Relaxed structures: Al8N5P3

The amount of Pb in Al8N5P3 was varied, by putting it in place of one Al atom (site 5 of 8) in cells of 48 and 16 atoms. In each cell the atoms and the lattice relaxed.

Pb substituting for Al (site 5 of 8) in Al8N5P3 (P3m1), 4.17% Pb, relaxed in PBE (VASP):
{"group": "P31m", "cell": {"a": 5.935, "c": 22.248}, "sites": [["Al", "1a", 0, 0, 0.0757], ["Al", "1a", 0, 0, 0.4006], ["Al", "1a", 0, 0, 0.8626], ["Al", "2b", "1/3", "2/3", 0.0734], ["Al", "2b", "1/3", "2/3", 0.3826], ["Al", "2b", "1/3", "2/3", 0.6541], ["Al", "2b", "1/3", "2/3", 0.8705], ["Al", "3c", 0, 0.6301, 0.5434], ["Al", "3c", 0, 0.6595, 0.7658], ["Al", "3c", 0, 0.6694, 0.2343], ["Al", "3c", 0, 0.6703, 0.9711], ["N", "1a", 0, 0, 0.7584], ["N", "1a", 0, 0, 0.9506], ["N", "2b", "1/3", "2/3", 0.7421], ["N", "2b", "1/3", "2/3", 0.9559], ["N", "3c", 0, 0.5668, 0.6253], ["N", "3c", 0, 0.6542, 0.8514], ["N", "3c", 0, 0.6692, 0.0572], ["P", "1a", 0, 0, 0.1838], ["P", "1a", 0, 0, 0.5095], ["P", "2b", "1/3", "2/3", 0.1849], ["P", "2b", "1/3", "2/3", 0.4859], ["P", "3c", 0, 0.6861, 0.34], ["Pb", "1a", 0, 0, 0.6451]]}

Pb substituting for Al (site 5 of 8) in Al8N5P3 (P3m1), 12.5% Pb, relaxed in PBE (VASP):
16
Lattice="1.7256 2.9889 0 -3.4513 0 0 0 0 24.3077" pbc="T T T"
Al 0 0 1.411
N 0 1.993 1.402
P 0 0 4.252
Al 0 1.993 5.447
P 0 1.993 7.832
Al 0 0 8.934
P 0 0 11.271
Al 0 1.993 12.443
N 0 1.993 14.255
Pb 0 0 15.458
N 0 0 19.582
Al 0 1.993 19.7
Al 0 0 21.668
N 0 1.993 21.66
N 0 0 23.666
Al 0 1.993 23.712
